Relaxed structures: Cs2TlFeF6

In Cs2TlFeF6, every Fe atom was replaced by Ni or Bi. Each began in the structure of Cs2TlFeF6, and the atoms and the lattice relaxed within its symmetry.

Cs2TlNiF6 (Fm-3m), spin-polarized, unstable to distortion according to a learned potential, relaxed in LDA (GPAW):
{"group": "Fm-3m", "cell": {"a": 8.706}, "sites": [["Cs", "8c", 0.25, 0.25, 0.25], ["F", "24e", 0, 0, 0.2169], ["Ni", "4a", 0, 0, 0], ["Tl", "4b", 0, 0, 0.5]]}
